HgMoNSb (P3m1)

This crystal was modelled from HgTiNSb (P3m1; itself made from InN by substitution) by replacing Ti by Mo.

VASP relaxed the cell in PBE, with PBE PAW potentials (N, Mo_sv, Sb, Hg), a 520 eV cutoff, Gaussian smearing of 0.1 eV. A copy was also relaxed with the machine-learned potential MACE-MPA-0.

Computing times, on virtual CPUs of a shared server
Method | k-points | One run
PBE (VASP) | 9×9×6 | 1.7 min on 1 CPU
r2SCAN (VASP) | 9×9×6 | 2.4 min on 2 CPUs
MACE-MPA-0 | n/a | under 1 s on 1 CPU
One run is the wall time to compute the 4-atom cell from scratch, at fixed geometry with those k-points, plus any analysis of its bands, orbitals and charges, which differs between methods.

A machine-learned potential finds that this structure, once disturbed, distorts and gains at least 252 meV per atom. The density of states is a broadened average over interpolated bands, and can be 20% or more from the value at the Fermi level itself. The Fermi velocity is from interpolated bands, which at times puts it 10 to 20% too low.

The crystal is trigonal (P3m1). Its primitive cell in extended XYZ format, in Å:
4
Lattice="4.8137 0 0 -2.4068 4.1688 0 0 0 5.8596" pbc="T T T"
N 0 0 4.693
Mo 0 0 3.039
Sb 2.407 1.39 2.742
Hg 2.407 1.39 5.699

Property | Method and value
Formation energy (eV/atom) | PBE gives 0.563, MACE-MPA-0 gives 0.491
Volume per atom (Å³) | PBE gives 29.40, MACE-MPA-0 gives 26.51
Bulk modulus (GPa) | MACE-MPA-0 gives 40
Density of states at E_F (states/eV per atom) | PBE gives 0.50
Mean Fermi velocity (10⁵ m/s) | PBE gives 4.5

It has no band gap in PBE. Local-orbital PBE in the program SIESTA disagrees on the density of states at E_F, giving 0.82 states/eV per atom.

At 0 K, MACE-MPA-0 finds no imaginary vibration in a supercell of 32 atoms. In PBE it is unstable against its elements.